Relaxed structures: Nb4N3

The amount of Mg in Nb4N3 was varied, by putting it in place of one Nb atom (5-fold site) in cells of 35, 14 and 7 atoms. In each cell the atoms and the lattice relaxed.

Nb4N3 (I4/mmm), relaxed in AM05 (VASP):
{"group": "I4/mmm", "cell": {"a": 4.352, "c": 8.566}, "sites": [["N", "2a", 0, 0, 0], ["N", "4d", 0, 0.5, 0.25], ["Nb", "4c", 0, 0.5, 0], ["Nb", "4e", 0, 0, 0.2526]]}

Nb4N3 (I4/mmm), relaxed in r2SCAN+D3(BJ) (our DFT code):
{"group": "I4/mmm", "cell": {"a": 4.379, "c": 8.582}, "sites": [["N", "2a", 0, 0, 0], ["N", "4d", 0, 0.5, 0.25], ["Nb", "4c", 0, 0.5, 0], ["Nb", "4e", 0, 0, 0.2593]]}

Nb4N3 (I4/mmm), relaxed in HISS (our DFT code):
{"group": "I4/mmm", "cell": {"a": 4.364, "c": 8.518}, "sites": [["N", "2a", 0, 0, 0], ["N", "4d", 0, 0.5, 0.25], ["Nb", "4c", 0, 0.5, 0], ["Nb", "4e", 0, 0, 0.2652]]}

Mg substituting for Nb (5-fold site) in Nb4N3 (I4/mmm), 5% Mg, relaxed in r2SCAN (our DFT code):
{"group": "I4", "cell": {"a": 9.816, "c": 8.618}, "sites": [["Mg", "2a", 0, 0, 0.747], ["N", "2a", 0, 0, 0.0012], ["N", "4b", 0, 0.5, 0.2506], ["N", "8c", 0.0991, 0.8034, 0.7507], ["N", "8c", 0.0999, 0.3003, 0.4992], ["N", "8c", 0.1011, 0.8013, 0.2504], ["Nb", "2a", 0, 0, 0.258], ["Nb", "4b", 0, 0.5, 0.0004], ["Nb", "8c", 0.0989, 0.3016, 0.2409], ["Nb", "8c", 0.0997, 0.3007, 0.7575], ["Nb", "8c", 0.102, 0.7963, 0.499], ["Nb", "8c", 0.1025, 0.8007, 0.0003]]}

Mg substituting for Nb (5-fold site) in Nb4N3 (I4/mmm), 5% Mg, relaxed in PBEsol (our DFT code):
{"group": "I4", "cell": {"a": 9.742, "c": 8.587}, "sites": [["Mg", "2a", 0, 0, 0.7465], ["N", "2a", 0, 0, 0.9986], ["N", "4b", 0, 0.5, 0.2505], ["N", "8c", 0.0993, 0.8027, 0.7515], ["N", "8c", 0.1, 0.3003, 0.4992], ["N", "8c", 0.1014, 0.8011, 0.2511], ["Nb", "2a", 0, 0, 0.2506], ["Nb", "4b", 0, 0.5, 0.0004], ["Nb", "8c", 0.0986, 0.3013, 0.2471], ["Nb", "8c", 0.0994, 0.3005, 0.7513], ["Nb", "8c", 0.1014, 0.7969, 0.4996], ["Nb", "8c", 0.1023, 0.8007, 0.0009]]}

Mg substituting for Nb (5-fold site) in Nb4N3 (I4/mmm), 5% Mg, relaxed in r2SCAN+D3(BJ) (our DFT code):
{"group": "I4", "cell": {"a": 9.777, "c": 8.586}, "sites": [["Mg", "2a", 0, 0, 0.7467], ["N", "2a", 0, 0, 0.0011], ["N", "4b", 0, 0.5, 0.2504], ["N", "8c", 0.0989, 0.8037, 0.7506], ["N", "8c", 0.0999, 0.3002, 0.4993], ["N", "8c", 0.101, 0.8013, 0.2503], ["Nb", "2a", 0, 0, 0.2585], ["Nb", "4b", 0, 0.5, 0.0002], ["Nb", "8c", 0.099, 0.3016, 0.2408], ["Nb", "8c", 0.0997, 0.3007, 0.7579], ["Nb", "8c", 0.1018, 0.7965, 0.4991], ["Nb", "8c", 0.1024, 0.8007, 0.0001]]}

Mg substituting for Nb (5-fold site) in Nb4N3 (I4/mmm), 5% Mg, relaxed in HSE06 (our DFT code):
{"group": "I4", "cell": {"a": 9.755, "c": 8.562}, "sites": [["Mg", "2a", 0, 0, 0.7466], ["N", "2a", 0, 0, 0.002], ["N", "4b", 0, 0.5, 0.2507], ["N", "8c", 0.0996, 0.8031, 0.751], ["N", "8c", 0.0999, 0.3007, 0.4989], ["N", "8c", 0.1014, 0.8015, 0.2504], ["Nb", "2a", 0, 0, 0.2588], ["Nb", "4b", 0, 0.5, 0.0005], ["Nb", "8c", 0.0985, 0.3019, 0.2408], ["Nb", "8c", 0.0994, 0.3012, 0.7571], ["Nb", "8c", 0.1021, 0.7965, 0.4989], ["Nb", "8c", 0.1027, 0.8007, 0.0004]]}

Mg substituting for Nb (5-fold site) in Nb4N3 (I4/mmm), 12.5% Mg, relaxed in r2SCAN (our DFT code):
14
Lattice="-2.2007 2.2007 -4.2979 2.2007 -2.2007 -4.2979 -4.371 -4.371 0" pbc="T T T"
Nb -2.185 -2.185 -6.533
N -2.228 -4.381 -6.445
N -4.381 -2.228 -6.445
N 0.01 -2.143 -6.445
N -2.143 0.01 -6.445
Mg 0 0 -6.412
Nb -2.108 -4.381 -4.282
Nb 0.01 -2.263 -4.282
N -2.185 -2.185 -4.289
Nb -4.381 -2.108 -4.282
Nb -2.263 0.01 -4.282
Nb 0 0 -2.246
Nb -2.185 -2.185 -2.061
N 0 0 -0.02

Mg substituting for Nb (5-fold site) in Nb4N3 (I4/mmm), 12.5% Mg, relaxed in PBEsol (our DFT code):
14
Lattice="-2.1838 2.1838 -4.2838 2.1838 -2.1838 -4.2838 -4.3378 -4.3378 0" pbc="T T T"
N 0 0 -8.56
N -2.201 -4.346 -6.444
N -4.346 -2.201 -6.444
Nb -2.169 -2.169 -6.438
N 0.008 -2.136 -6.444
N -2.136 0.008 -6.444
Mg 0 0 -6.392
Nb -2.109 -4.35 -4.284
N -2.169 -2.169 -4.262
Nb 0.012 -2.229 -4.284
Nb -4.35 -2.109 -4.284
Nb -2.229 0.012 -4.284
Nb 0 0 -2.161
Nb -2.169 -2.169 -2.101

Mg substituting for Nb (5-fold site) in Nb4N3 (I4/mmm), 12.5% Mg, relaxed in r2SCAN+D3(BJ) (our DFT code):
14
Lattice="-2.1917 2.1917 -4.2826 2.1917 -2.1917 -4.2826 -4.3526 -4.3526 0" pbc="T T T"
Nb -2.176 -2.176 -6.511
N -2.221 -4.362 -6.422
N -4.362 -2.221 -6.422
N 0.01 -2.132 -6.422
N -2.132 0.01 -6.422
Mg 0 0 -6.386
Nb -2.101 -4.363 -4.267
Nb 0.011 -2.251 -4.267
N -2.176 -2.176 -4.274
Nb -4.363 -2.101 -4.267
Nb -2.251 0.011 -4.267
Nb 0 0 -2.241
Nb -2.176 -2.176 -2.054
N 0 0 -0.02

Mg substituting for Nb (5-fold site) in Nb4N3 (I4/mmm), 12.5% Mg, relaxed in HSE06 (our DFT code):
14
Lattice="-2.1901 2.1901 -4.2696 2.1901 -2.1901 -4.2696 -4.3429 -4.3429 0" pbc="T T T"
Nb -2.171 -2.171 -6.49
N -2.209 -4.354 -6.403
N -4.354 -2.209 -6.403
N 0.011 -2.134 -6.403
N -2.134 0.011 -6.403
Mg 0 0 -6.363
Nb -2.093 -4.355 -4.252
Nb 0.012 -2.25 -4.252
N -2.171 -2.171 -4.258
Nb -4.355 -2.093 -4.252
Nb -2.25 0.012 -4.252
Nb 0 0 -2.241
Nb -2.171 -2.171 -2.045
N 0 0 -0.026

Mg substituting for Nb (5-fold site) in Nb4N3 (I4/mmm), 25% Mg, relaxed in r2SCAN (our DFT code):
7
Lattice="-4.3727 0 0 0 -4.3727 0 -2.1863 -2.1863 4.2943" pbc="T T T"
Nb -2.186 -4.373 0.039
Nb -4.373 -2.186 0.039
Nb -2.186 -2.186 2.018
Mg -4.373 -4.373 2.182
N -2.186 -4.373 2.164
N -4.373 -2.186 2.164
N -2.186 -2.186 4.276

Mg substituting for Nb (5-fold site) in Nb4N3 (I4/mmm), 25% Mg, relaxed in PBEsol (our DFT code):
7
Lattice="-4.3431 0 0 0 -4.3431 0 -2.1715 -2.1715 4.2729" pbc="T T T"
N -4.343 -4.343 0.02
Nb -2.172 -4.343 0.005
Nb -4.343 -2.172 0.005
N -2.172 -4.343 2.121
N -4.343 -2.172 2.121
Nb -2.172 -2.172 2.118
Mg -4.343 -4.343 2.156

Mg substituting for Nb (5-fold site) in Nb4N3 (I4/mmm), 25% Mg, relaxed in AM05 (VASP):
7
Lattice="-4.3355 0 0 0 -4.3355 0 -2.1678 -2.1678 4.2652" pbc="T T T"
N -4.336 -4.336 0.02
Nb -2.168 -4.336 0.004
Nb -4.336 -2.168 0.004
N -2.168 -4.336 2.115
N -4.336 -2.168 2.115
Nb -2.168 -2.168 2.117
Mg -4.336 -4.336 2.155

Mg substituting for Nb (5-fold site) in Nb4N3 (I4/mmm), 25% Mg, relaxed in r2SCAN+D3(BJ) (our DFT code):
7
Lattice="-4.3544 0 0 0 -4.3544 0 -2.1772 -2.1772 4.2788" pbc="T T T"
Nb -2.177 -4.354 0.038
Nb -4.354 -2.177 0.038
Nb -2.177 -2.177 2.012
Mg -4.354 -4.354 2.175
N -2.177 -4.354 2.156
N -4.354 -2.177 2.156
N -2.177 -2.177 4.262

Mg substituting for Nb (5-fold site) in Nb4N3 (I4/mmm), 25% Mg, relaxed in HSE06 (our DFT code):
7
Lattice="-4.349 0 0 0 -4.349 0 -2.1745 -2.1745 4.2724" pbc="T T T"
Nb -2.175 -4.349 0.045
Nb -4.349 -2.175 0.045
Nb -2.175 -2.175 1.998
Mg -4.349 -4.349 2.179
N -2.175 -4.349 2.15
N -4.349 -2.175 2.15
N -2.175 -2.175 4.249

Mg substituting for Nb (5-fold site) in Nb4N3 (I4/mmm), 25% Mg, relaxed in HISS (our DFT code):
7
Lattice="-4.335 0 0 0 -4.335 0 -2.1675 -2.1675 4.2723" pbc="T T T"
Nb -2.167 -4.335 0.057
Nb -4.335 -2.167 0.057
Nb -2.167 -2.167 1.972
Mg -4.335 -4.335 2.181
N -2.167 -4.335 2.158
N -4.335 -2.167 2.158
N -2.167 -2.167 4.235
